Relaxed structures: W2C

Biaxial strain was applied to W2C in the (10-10) plane. Positive strain is tensile. The atoms and the rest of the lattice relaxed, so that the only stress is the imposed one.

W2C (P-31m), relaxed in LAK (VASP):
{"group": "P-31m", "cell": {"a": 5.259, "c": 4.751}, "sites": [["C", "1a", 0, 0, 0], ["C", "2d", "1/3", "2/3", 0.5], ["W", "6k", 0, 0.3322, 0.2478]]}

W2C (P-31m), -1.2% biaxial strain in the (10-10) plane, relaxed in r2SCAN (VASP):
{"group": "C2/m", "cell": {"a": 5.172, "b": 9.167, "c": 4.692, "beta": 90.0}, "sites": [["C", "2a", 0, 0, 0], ["C", "4h", 0, 0.3331, 0.5], ["W", "4i", 0.1662, 0.5, 0.7528], ["W", "8j", 0.1655, 0.1662, 0.7528]]}

W2C (P-31m), -1.2% biaxial strain in the (10-10) plane, relaxed in PBEsol (VASP):
{"group": "C2/m", "cell": {"a": 5.145, "b": 9.117, "c": 4.682, "beta": 90.0}, "sites": [["C", "2a", 0, 0, 0], ["C", "4h", 0, 0.3331, 0.5], ["W", "4i", 0.1663, 0.5, 0.7524], ["W", "8j", 0.1653, 0.1661, 0.7526]]}

W2C (P-31m), +1.2% biaxial strain in the (10-10) plane, relaxed in r2SCAN (VASP):
{"group": "C2/m", "cell": {"a": 5.297, "b": 8.978, "c": 4.806, "beta": 90.0}, "sites": [["C", "2a", 0, 0, 0], ["C", "4h", 0, 0.3336, 0.5], ["W", "4i", 0.1697, 0.5, 0.2483], ["W", "8j", 0.1664, 0.166, 0.248]]}

W2C (P-31m), +1.2% biaxial strain in the (10-10) plane, relaxed in PBEsol (VASP):
{"group": "C2/m", "cell": {"a": 5.27, "b": 8.931, "c": 4.796, "beta": 90.0}, "sites": [["C", "2a", 0, 0, 0], ["C", "4h", 0, 0.3336, 0.5], ["W", "4i", 0.1698, 0.5, 0.2483], ["W", "8j", 0.1666, 0.1659, 0.2483]]}

W2C (P-31m), +2.4% biaxial strain in the (10-10) plane, relaxed in r2SCAN (VASP):
{"group": "C2/m", "cell": {"a": 5.36, "b": 8.895, "c": 4.863, "beta": 90.0}, "sites": [["C", "2a", 0, 0, 0], ["C", "4h", 0, 0.3337, 0.5], ["W", "4i", 0.1708, 0.5, 0.2487], ["W", "8j", 0.1668, 0.1659, 0.2481]]}

W2C (P-31m), +2.4% biaxial strain in the (10-10) plane, relaxed in PBEsol (VASP):
{"group": "C2/m", "cell": {"a": 5.332, "b": 8.847, "c": 4.852, "beta": 90.0}, "sites": [["C", "2a", 0, 0, 0], ["C", "4h", 0, 0.3338, 0.5], ["W", "4i", 0.171, 0.5, 0.2483], ["W", "8j", 0.1673, 0.1659, 0.2486]]}

W2C (P-31m), +2.4% biaxial strain in the (10-10) plane, relaxed in LAK (VASP):
{"group": "C2/m", "cell": {"a": 5.384, "b": 8.93, "c": 4.866, "beta": 90.0}, "sites": [["C", "2a", 0, 0, 0], ["C", "4h", 0, 0.3336, 0.5], ["W", "4i", 0.1712, 0.5, 0.2496], ["W", "8j", 0.1671, 0.166, 0.2483]]}

W2C (P-31m), +2.4% biaxial strain in the (10-10) plane, other dimensions held, relaxed in r2SCAN (VASP):
{"group": "C2/m", "cell": {"a": 5.36, "b": 9.066, "c": 4.863, "beta": 90.0}, "sites": [["C", "2a", 0, 0, 0], ["C", "4h", 0, 0.3336, 0.5], ["W", "4i", 0.1707, 0.5, 0.25], ["W", "8j", 0.1657, 0.1656, 0.249]]}

W2C (P-31m), +2.4% biaxial strain in the (10-10) plane, other dimensions held, relaxed in PBEsol (VASP):
{"group": "C2/m", "cell": {"a": 5.332, "b": 9.019, "c": 4.852, "beta": 90.0}, "sites": [["C", "2a", 0, 0, 0], ["C", "4h", 0, 0.3336, 0.5], ["W", "4i", 0.1707, 0.5, 0.2498], ["W", "8j", 0.166, 0.1656, 0.2494]]}
